Relaxed structures: Cd3HgTe4

In Cd3HgTe4, every Te atom was replaced by S or Se. Each began in the structure of Cd3HgTe4, and the atoms and the lattice relaxed within its symmetry.

Cd3HgS4 (Pm), relaxed in PBE (VASP):
{"group": "Pm", "cell": {"a": 6.86, "b": 4.214, "c": 7.289, "beta": 90.0}, "sites": [["Cd", "1a", 0.501, 0, 0.1673], ["Cd", "1b", 0.502, 0.5, 0.6663], ["Cd", "1b", 0.9994, 0.5, 0.3324], ["Hg", "1a", 0.0004, 0, 0.8339], ["S", "1a", 0.1253, 0, 0.1695], ["S", "1a", 0.6213, 0, 0.8336], ["S", "1b", 0.1263, 0.5, 0.6641], ["S", "1b", 0.6244, 0.5, 0.3329]]}

Cd3HgSe4 (Pm), relaxed in PBE (VASP):
{"group": "Pm", "cell": {"a": 7.186, "b": 4.405, "c": 7.607, "beta": 90.0}, "sites": [["Cd", "1a", 0.4996, 0, 0.8335], ["Cd", "1b", 0.0011, 0.5, 0.6666], ["Cd", "1b", 0.4982, 0.5, 0.3345], ["Hg", "1a", 0.9997, 0, 0.1655], ["Se", "1a", 0.378, 0, 0.1672], ["Se", "1a", 0.8746, 0, 0.8298], ["Se", "1b", 0.3754, 0.5, 0.6679], ["Se", "1b", 0.8734, 0.5, 0.3349]]}
